Relaxed structures: NbMo2Se4

A uniaxial stress strained NbMo2Se4 along [001]. Positive strain is tensile. Indices refer to the conventional cell of the ordered crystal (C2/m). The atoms and the rest of the lattice relaxed, so that the only stress is the imposed one.

NbMo2Se4 (C2/m), +1% uniaxial strain along [001], relaxed in PBEsol (GPAW):
{"group": "C2/m", "cell": {"a": 13.695, "b": 3.237, "c": 6.335, "beta": 114.03}, "sites": [["Mo", "4i", 0.2455, 0.5, 0.6831], ["Nb", "2a", 0, 0, 0], ["Se", "4i", 0.1051, 0, 0.4474], ["Se", "4i", 0.1426, 0.5, 0.9694]]}

NbMo2Se4 (C2/m), +2% uniaxial strain along [001], relaxed in PBEsol (GPAW):
{"group": "C2/m", "cell": {"a": 13.653, "b": 3.235, "c": 6.398, "beta": 114.36}, "sites": [["Mo", "4i", 0.2456, 0.5, 0.6826], ["Nb", "2a", 0, 0, 0], ["Se", "4i", 0.1047, 0, 0.4462], ["Se", "4i", 0.1429, 0.5, 0.9695]]}

NbMo2Se4 (C2/m), +3% uniaxial strain along [001], relaxed in PBEsol (GPAW):
{"group": "C2/m", "cell": {"a": 13.616, "b": 3.235, "c": 6.461, "beta": 114.72}, "sites": [["Mo", "4i", 0.2457, 0.5, 0.682], ["Nb", "2a", 0, 0, 0], ["Se", "4i", 0.1043, 0, 0.445], ["Se", "4i", 0.1431, 0.5, 0.9697]]}

NbMo2Se4 (C2/m), +3% uniaxial strain along [001], other dimensions held, relaxed in PBEsol (GPAW):
{"group": "C2/m", "cell": {"a": 13.811, "b": 3.239, "c": 6.461, "beta": 114.35}, "sites": [["Mo", "4i", 0.2453, 0.5, 0.6814], ["Nb", "2a", 0, 0, 0], ["Se", "4i", 0.1063, 0, 0.4446], ["Se", "4i", 0.1431, 0.5, 0.972]]}
